Relaxed structures: TaNi5

Films of TaNi5 with (100) faces were cut to different thicknesses. Each has the bulk's composition, and bare surfaces. The in-plane lattice was held at the bulk's, and all atoms relaxed.

TaNi5 (Cmmm), relaxed in r2SCAN:
{"group": "Cmmm", "cell": {"a": 3.596, "b": 10.605, "c": 3.615}, "sites": [["Ni", "2c", 0, 0.5, 0.5], ["Ni", "4i", 0, 0.3329, 0], ["Ni", "4j", 0, 0.171, 0.5], ["Ta", "2a", 0, 0, 0]]}

The (100) surface of TaNi5 (Cmmm), 3.6 Å film, relaxed in r2SCAN:
12
Lattice="10.6053 0 0 0 3.6145 0 0 0 14.7943" pbc="T T F"
Ta 5.303 0 6.546
Ni 1.785 0 6.583
Ni 8.82 0 6.583
Ni 0 1.807 6.593
Ni 3.523 1.807 6.604
Ni 7.082 1.807 6.604
Ta 0 0 8.249
Ni 3.517 0 8.212
Ni 7.088 0 8.212
Ni 1.779 1.807 8.19
Ni 5.303 1.807 8.202
Ni 8.826 1.807 8.19

The (100) surface of TaNi5 (Cmmm), 3.6 Å film, relaxed in PBEsol:
12
Lattice="10.5821 0 0 0 3.6018 0 0 0 14.7943" pbc="T T F"
Ta 5.291 0 6.534
Ni 1.775 0 6.592
Ni 8.807 0 6.592
Ni 0 1.801 6.61
Ni 3.507 1.801 6.593
Ni 7.075 1.801 6.593
Ni 3.516 0 8.202
Ni 7.066 0 8.202
Ni 1.784 1.801 8.201
Ni 5.291 1.801 8.185
Ni 8.798 1.801 8.201
Ta 0 0 8.26

The (100) surface of TaNi5 (Cmmm), 5.4 Å film, relaxed in r2SCAN:
18
Lattice="10.6053 0 0 0 3.6145 0 0 0 16.5885" pbc="T T F"
Ta 5.303 0 6.434
Ni 1.851 0 6.589
Ni 8.754 0 6.589
Ni 0 1.807 6.562
Ni 3.56 1.807 6.624
Ni 7.046 1.807 6.624
Ta 0 0 8.294
Ni 3.616 0 8.294
Ni 6.989 0 8.294
Ni 1.846 1.807 8.294
Ni 5.303 1.807 8.294
Ni 8.76 1.807 8.294
Ni 1.851 0 9.999
Ni 8.754 0 9.999
Ni 0 1.807 10.027
Ni 3.56 1.807 9.964
Ni 7.046 1.807 9.964
Ta 5.303 0 10.155

The (100) surface of TaNi5 (Cmmm), 5.4 Å film, relaxed in PBEsol:
18
Lattice="10.5821 0 0 0 3.6018 0 0 0 16.5885" pbc="T T F"
Ta 5.291 0 6.445
Ni 1.842 0 6.588
Ni 8.741 0 6.588
Ni 0 1.801 6.565
Ni 3.548 1.801 6.624
Ni 7.034 1.801 6.624
Ta 0 0 8.294
Ni 3.603 0 8.294
Ni 6.979 0 8.294
Ni 1.837 1.801 8.294
Ni 5.291 1.801 8.294
Ni 8.745 1.801 8.294
Ni 1.842 0 10
Ni 8.741 0 10
Ni 0 1.801 10.023
Ni 3.548 1.801 9.965
Ni 7.034 1.801 9.965
Ta 5.291 0 10.143

The (100) surface of TaNi5 (Cmmm), 7.2 Å film, relaxed in r2SCAN:
24
Lattice="10.6053 0 0 0 3.6145 0 0 0 18.3828" pbc="T T F"
Ta 5.303 0 6.512
Ni 0 1.807 6.495
Ni 1.88 0 6.559
Ni 8.725 0 6.559
Ni 3.559 1.807 6.662
Ni 7.047 1.807 6.662
Ta 0 0 8.165
Ni 3.568 0 8.317
Ni 7.038 0 8.317
Ni 1.822 1.807 8.291
Ni 5.303 1.807 8.313
Ni 8.783 1.807 8.291
Ni 1.735 0 10.066
Ni 8.87 0 10.066
Ni 0 1.807 10.07
Ni 3.48 1.807 10.092
Ni 7.125 1.807 10.092
Ta 5.303 0 10.218
Ni 1.744 1.807 11.721
Ni 8.861 1.807 11.721
Ni 3.423 0 11.824
Ni 7.183 0 11.824
Ta 0 0 11.871
Ni 5.303 1.807 11.888

The (100) surface of TaNi5 (Cmmm), 7.2 Å film, relaxed in PBEsol:
24
Lattice="10.5821 0 0 0 3.6018 0 0 0 18.3828" pbc="T T F"
Ta 5.291 0 6.518
Ni 0 1.801 6.505
Ni 1.865 0 6.564
Ni 8.717 0 6.564
Ni 3.545 1.801 6.658
Ni 7.037 1.801 6.658
Ta 0 0 8.176
Ni 3.557 0 8.313
Ni 7.025 0 8.313
Ni 1.815 1.801 8.295
Ni 5.291 1.801 8.306
Ni 8.767 1.801 8.295
Ni 1.734 0 10.07
Ni 8.849 0 10.07
Ni 0 1.801 10.077
Ni 3.476 1.801 10.087
Ni 7.106 1.801 10.087
Ta 5.291 0 10.207
Ni 1.746 1.801 11.724
Ni 8.836 1.801 11.724
Ni 3.426 0 11.819
Ni 7.156 0 11.819
Ta 0 0 11.865
Ni 5.291 1.801 11.878

The (100) surface of TaNi5 (Cmmm), 9.0 Å film, relaxed in r2SCAN:
30
Lattice="10.6053 0 0 0 3.6145 0 0 0 20.1771" pbc="T T F"
Ta 5.303 0 6.479
Ni 0 1.807 6.54
Ni 1.846 0 6.565
Ni 8.76 0 6.565
Ni 3.544 1.807 6.639
Ni 7.061 1.807 6.639
Ta 0 0 8.233
Ni 3.555 0 8.286
Ni 7.05 0 8.286
Ni 1.824 1.807 8.311
Ni 5.303 1.807 8.276
Ni 8.782 1.807 8.311
Ni 1.759 0 10.089
Ta 5.303 0 10.089
Ni 8.846 0 10.089
Ni 0 1.807 10.089
Ni 3.498 1.807 10.089
Ni 7.108 1.807 10.089
Ta 0 0 11.944
Ni 3.555 0 11.891
Ni 7.05 0 11.891
Ni 1.824 1.807 11.866
Ni 5.303 1.807 11.901
Ni 8.782 1.807 11.866
Ni 3.544 1.807 13.539
Ni 7.061 1.807 13.539
Ni 1.846 0 13.612
Ni 8.76 0 13.612
Ni 0 1.807 13.638
Ta 5.303 0 13.698

The (100) surface of TaNi5 (Cmmm), 9.0 Å film, relaxed in PBEsol:
30
Lattice="10.5821 0 0 0 3.6018 0 0 0 20.1771" pbc="T T F"
Ta 5.291 0 6.49
Ni 0 1.801 6.548
Ni 1.835 0 6.572
Ni 8.747 0 6.572
Ni 3.533 1.801 6.639
Ni 7.049 1.801 6.639
Ta 0 0 8.24
Ni 3.548 0 8.287
Ni 7.035 0 8.287
Ni 1.818 1.801 8.315
Ni 5.291 1.801 8.276
Ni 8.764 1.801 8.315
Ni 1.757 0 10.089
Ta 5.291 0 10.089
Ni 8.825 0 10.089
Ni 0 1.801 10.089
Ni 3.493 1.801 10.089
Ni 7.089 1.801 10.089
Ta 0 0 11.937
Ni 3.548 0 11.89
Ni 7.035 0 11.89
Ni 1.818 1.801 11.862
Ni 5.291 1.801 11.901
Ni 8.764 1.801 11.862
Ni 3.533 1.801 13.539
Ni 7.049 1.801 13.539
Ni 1.835 0 13.605
Ni 8.747 0 13.605
Ni 0 1.801 13.629
Ta 5.291 0 13.687
